Crystal record: NaMn4O8 (R-3m)

NaMn4O8 was modelled from LiMn4O8 (C2/m) by replacing Li by Na.

We optimised the atoms and lattice with plane-wave PBEsol in VASP, keeping the symmetry. For comparison we relaxed it with the machine-learned potential PET-OMat-S.

Computing times, on virtual CPUs of a shared server
Method | k-points | One run
PBEsol (VASP) | 6×6×6 | 2.9 min on 4 CPUs
PET-OMat-S | n/a | under 1 s on 1 CPU
One run is the wall time to compute the 13-atom cell from scratch, at fixed geometry with those k-points, plus any analysis of its bands, orbitals and charges, which differs between methods.

A machine-learned potential finds that this structure, once disturbed, distorts and gains at least 12 meV per atom. The density of states is a broadened average over interpolated bands, and can be 20% or more from the value at the Fermi level itself. The orbitals' densities at the program's own Fermi level add up to more than the PBEsol density of states. Two such values in three are over 10% too low, and some by half. PBEsol often misses the gap of magnetic compounds like this one. The formation energy's elemental references include antiferromagnetic fcc Mn. Bulk NaMn4O8 was computed with parallel spins. At its relaxed geometry under PBEsol, one antiparallel start ends within 15 meV per magnetic atom, so the true order is left open.

data_NaMn4O8
_symmetry_space_group_name_H-M 'R-3m'
_symmetry_Int_Tables_number 166
_cell_length_a 5.643
_cell_length_b 5.643
_cell_length_c 17.191
_cell_angle_alpha 90
_cell_angle_beta 90
_cell_angle_gamma 120
loop_
_atom_site_label
_atom_site_fract_x
_atom_site_fract_y
_atom_site_fract_z
Na1 0 0 0.5
O1 0.1677 0.3354 0.0579
O2 0 0 0.2768
Mn1 0 0.5 0
Mn2 0 0 0

Property | Method and value
Formation energy (eV/atom) | PBEsol gives −1.806
Spin moment per atom (μB) | PBEsol gives 0.85
Volume per atom (Å³) | PBEsol gives 12.16, PET-OMat-S gives 13.31
Density of states within 0.4 eV of E_F (states/eV per atom) | PBEsol gives 0.32

It has no band gap in PBEsol, and the states at the Fermi level are mainly Mn d.

At 0 K, PET-OMat-S finds it unstable, with imaginary vibration at the zone centre (down to 354i cm⁻¹).